Orthorhombic CeFeIr from first principles

This crystal was derived from CeRu2 (Fd-3m) by replacing Ru by Ir, then replacing 50% of the Ir by Fe in an ordered pattern.

The geometry is from PBE (GPAW, 550 eV cutoff) under symmetry constraints. Values from the machine-learned potential PET-OMat-S follow a separate relaxation.

Computing times, on virtual CPUs of a shared server
Method | k-points | One run
PBE (GPAW) | 8×8×8 | 2.8 min on 8 CPUs
rSCAN (VASP) | 8×8×8 | not given
PET-OMat-S | n/a | under 1 s on 1 CPU
One run is the wall time to compute the 6-atom cell from scratch, at fixed geometry with those k-points, plus any analysis of its bands, orbitals and charges, which differs between methods.

The density of states is a broadened average over interpolated bands, and can be 20% or more from the value at the Fermi level itself. Bulk CeFeIr was computed with parallel spins. At its relaxed geometry under PBE, one antiparallel start ends about 65 meV per magnetic atom higher, and no other order was tried.

The crystal is orthorhombic, Imma (No. 74), with a = 4.979 Å, b = 5.562 Å, c = 7.522 Å. Its sites are Ir 4a (0, 0, 0); Fe 4d (1/4, 1/4, 3/4); Ce 4e (0, 1/4, 0.374).

Formation energy (eV/atom): PBE gives −0.488, PET-OMat-S gives −0.488
Spin moment per atom (μB): PBE gives 0.51
Volume per atom (Å³): PBE gives 17.36, PET-OMat-S gives 17.31
Bulk modulus (GPa): PET-OMat-S gives 116
Density of states within 0.4 eV of E_F (states/eV per atom): PBE gives 1.77

It has no band gap in PBE, and the states at the Fermi level are mainly Ce f and Fe d.

At 0 K, PET-OMat-S finds no imaginary vibration in a supercell of 48 atoms. Its PBE energy of mixing from CeIr2 and CeFe2 in the Fd-3m structure is −66 meV/atom.